Orthorhombic Sc6HfZr from first principles

Sc6HfZr was derived from Sc3Zr (Pmmn) by replacing 50% of the Zr by Hf in an ordered pattern.

Structure relaxed by r2SCAN in our DFT code. Relaxed separately: the hybrid HSE06 (our DFT code), PBEsol (our DFT code) and the machine-learned potential MACE-MPA-0.

Computing times, on virtual CPUs of a shared AMD EPYC server
Method | k-points | One run
r2SCAN (our DFT code) | 8×6×7 | 2.3 min on 1 CPU
PBEsol (our DFT code) | 8×6×7 | 76 s on 1 CPU
r2SCAN+rVV10 (VASP) | 8×6×7 | not given
OFR2 (VASP) | 8×6×7 | not given
HSE06 (our DFT code) | 7×5×6 | 75 s on 6 CPUs
MACE-MPA-0 | n/a | under 1 s on 1 CPU
One run is the wall time to compute the 8-atom cell from scratch, at fixed geometry with those k-points, plus any analysis of its bands, orbitals and charges, which differs between methods.

HSE06 tends to make a metal's bands too wide and its moments too large, so a GGA is often nearer to measurement. The density of states is a broadened average over interpolated bands, and can be 20% or more from the value at the Fermi level itself.

Property | r2SCAN | HSE06 | PBEsol | MACE-MPA-0
Formation energy (eV/atom) | 0.013 | 0.004 | 0.011 | −0.001
Volume per atom (Å³) | 24.08 | 24.39 | 22.95 | 23.28
Bulk modulus (GPa) | 66 | n/a | 68 | 56
Density of states within 0.4 eV of E_F (states/eV per atom) | 1.45 | 1.15 | 1.49 | n/a
Shear modulus (GPa) | 36 | n/a | 39 | 43
Debye temperature from elasticity (K) | 319 | n/a | 329 | 342

It has no band gap in r2SCAN. It has none in HSE06 either.

At 0 K, PBEsol finds no imaginary vibration at the zone centre.

The crystal is orthorhombic (Pmm2). Its primitive cell in extended XYZ format, in Å:
8
Lattice="5.1181 0 0 0 6.5874 0 0 0 5.7129" pbc="T T T"
Sc 2.559 3.294 0.93
Sc 0 0 4.791
Sc 2.559 4.962 3.809
Sc 0 4.936 1.899
Sc 2.559 1.625 3.809
Sc 0 1.652 1.899
Hf 2.559 0 0.939
Zr 0 3.294 4.774